Relaxed structures: MgCu2O3

Shear strain was applied to MgCu2O3 between [100] and [001]. The strain is the decrease of the right angle between them, in hundredths of a radian. Only the atoms relaxed in the strained cells.

MgCu2O3 (Pmmn), relaxed in AM05 (SIESTA):
{"group": "Pmmn", "origin": 2, "cell": {"a": 4.046, "b": 9.269, "c": 3.174}, "sites": [["Cu", "4e", 0.25, 0.5857, 0.8206], ["Mg", "2a", 0.25, 0.25, 0.6433], ["O", "2b", 0.25, 0.75, 0.4595], ["O", "4e", 0.25, 0.0941, 0.1324]]}

MgCu2O3 (Pmmn), +1.5% shear strain between [100] and [001], relaxed in r2SCAN (VASP):
{"group": "P2_1/m", "cell": {"a": 3.17, "b": 9.349, "c": 4.018, "beta": 90.86}, "sites": [["Cu", "4f", 0.1615, 0.5873, 0.2513], ["Mg", "2e", 0.3805, 0.25, 0.2474], ["O", "2e", 0.4772, 0.25, 0.7477], ["O", "4f", 0.1151, 0.5971, 0.751]]}

MgCu2O3 (Pmmn), +1.5% shear strain between [100] and [001], relaxed in PBEsol (VASP):
{"group": "P2_1/m", "cell": {"a": 3.185, "b": 9.333, "c": 4.015, "beta": 90.86}, "sites": [["Cu", "4f", 0.1628, 0.5867, 0.2518], ["Mg", "2e", 0.379, 0.25, 0.2467], ["O", "2e", 0.4857, 0.25, 0.7472], ["O", "4f", 0.1136, 0.5964, 0.7514]]}

MgCu2O3 (Pmmn), +1.5% shear strain between [100] and [001], relaxed in AM05 (SIESTA):
{"group": "P2_1/m", "cell": {"a": 3.174, "b": 9.269, "c": 4.046, "beta": 90.86}, "sites": [["Cu", "4f", 0.1789, 0.5858, 0.2519], ["Mg", "2e", 0.3571, 0.25, 0.2467], ["O", "2e", 0.4598, 0.25, 0.7472], ["O", "4f", 0.1321, 0.5941, 0.7516]]}

MgCu2O3 (Pmmn), +3% shear strain between [100] and [001], relaxed in r2SCAN (VASP):
{"group": "P2_1/m", "cell": {"a": 3.171, "b": 9.349, "c": 4.018, "beta": 91.72}, "sites": [["Cu", "4f", 0.1614, 0.5872, 0.2527], ["Mg", "2e", 0.3807, 0.25, 0.2445], ["O", "2e", 0.4777, 0.25, 0.7453], ["O", "4f", 0.115, 0.5971, 0.7521]]}

MgCu2O3 (Pmmn), +3% shear strain between [100] and [001], relaxed in PBEsol (VASP):
{"group": "P2_1/m", "cell": {"a": 3.185, "b": 9.333, "c": 4.015, "beta": 91.72}, "sites": [["Cu", "4f", 0.1631, 0.5866, 0.2536], ["Mg", "2e", 0.3789, 0.25, 0.2433], ["O", "2e", 0.4859, 0.25, 0.7443], ["O", "4f", 0.1137, 0.5963, 0.7528]]}

MgCu2O3 (Pmmn), +3% shear strain between [100] and [001], relaxed in AM05 (SIESTA):
{"group": "P2_1/m", "cell": {"a": 3.175, "b": 9.269, "c": 4.046, "beta": 91.72}, "sites": [["Cu", "4f", 0.1795, 0.5857, 0.2538], ["Mg", "2e", 0.3567, 0.25, 0.2432], ["O", "2e", 0.4597, 0.25, 0.7442], ["O", "4f", 0.1323, 0.5941, 0.7532]]}

MgCu2O3 (Pmmn), +4.5% shear strain between [100] and [001], relaxed in r2SCAN (VASP):
{"group": "P2_1/m", "cell": {"a": 3.171, "b": 9.349, "c": 4.019, "beta": 92.58}, "sites": [["Cu", "4f", 0.1617, 0.5871, 0.2547], ["Mg", "2e", 0.3807, 0.25, 0.2409], ["O", "2e", 0.4782, 0.25, 0.7421], ["O", "4f", 0.1151, 0.5971, 0.7538]]}

MgCu2O3 (Pmmn), +4.5% shear strain between [100] and [001], relaxed in PBEsol (VASP):
{"group": "P2_1/m", "cell": {"a": 3.186, "b": 9.333, "c": 4.016, "beta": 92.58}, "sites": [["Cu", "4f", 0.1635, 0.5865, 0.2555], ["Mg", "2e", 0.3788, 0.25, 0.2398], ["O", "2e", 0.4862, 0.25, 0.7414], ["O", "4f", 0.1139, 0.5963, 0.7543]]}

MgCu2O3 (Pmmn), +4.5% shear strain between [100] and [001], relaxed in AM05 (SIESTA):
{"group": "P2_1/m", "cell": {"a": 3.175, "b": 9.269, "c": 4.047, "beta": 92.58}, "sites": [["Cu", "4f", 0.1797, 0.5855, 0.2557], ["Mg", "2e", 0.3566, 0.25, 0.2397], ["O", "2e", 0.4603, 0.25, 0.7413], ["O", "4f", 0.1324, 0.5941, 0.7547]]}
